Relaxed structures: CaMg2La

In CaMg2La, every Mg atom was replaced by Al, Ag or Cd. Each began in the structure of CaMg2La, and the atoms and the lattice relaxed within its symmetry.

CaAl2La (Fm-3m), relaxed in PBEsol (VASP):
{"group": "Fm-3m", "cell": {"a": 7.424}, "sites": [["Al", "8c", 0.25, 0.25, 0.25], ["Ca", "4a", 0, 0, 0], ["La", "4b", 0, 0, 0.5]]}

CaAl2La (Fm-3m), relaxed in LDA (GPAW):
{"group": "Fm-3m", "cell": {"a": 7.351}, "sites": [["Al", "8c", 0.25, 0.25, 0.25], ["Ca", "4a", 0, 0, 0], ["La", "4b", 0, 0, 0.5]]}

CaAg2La (Fm-3m), relaxed in PBEsol (VASP):
{"group": "Fm-3m", "cell": {"a": 7.395}, "sites": [["Ag", "8c", 0.25, 0.25, 0.25], ["Ca", "4a", 0, 0, 0], ["La", "4b", 0, 0, 0.5]]}

CaAg2La (Fm-3m), relaxed in LDA (GPAW):
{"group": "Fm-3m", "cell": {"a": 7.297}, "sites": [["Ag", "8c", 0.25, 0.25, 0.25], ["Ca", "4a", 0, 0, 0], ["La", "4b", 0, 0, 0.5]]}

CaCd2La (Fm-3m), relaxed in PBEsol (VASP):
{"group": "Fm-3m", "cell": {"a": 7.639}, "sites": [["Ca", "4a", 0, 0, 0], ["Cd", "8c", 0.25, 0.25, 0.25], ["La", "4b", 0, 0, 0.5]]}

CaCd2La (Fm-3m), relaxed in LDA (GPAW):
{"group": "Fm-3m", "cell": {"a": 7.529}, "sites": [["Ca", "4a", 0, 0, 0], ["Cd", "8c", 0.25, 0.25, 0.25], ["La", "4b", 0, 0, 0.5]]}

CaAg2La (Fm-3m), held on the lattice of CaMg2La, relaxed in PBEsol (VASP):
{"group": "Fm-3m", "cell": {"a": 7.837}, "sites": [["Ag", "8c", 0.25, 0.25, 0.25], ["Ca", "4a", 0, 0, 0], ["La", "4b", 0, 0, 0.5]]}

CaAg2La (Fm-3m), held on the lattice of CaMg2La, relaxed in LDA (GPAW):
{"group": "Fm-3m", "cell": {"a": 7.728}, "sites": [["Ag", "8c", 0.25, 0.25, 0.25], ["Ca", "4a", 0, 0, 0], ["La", "4b", 0, 0, 0.5]]}
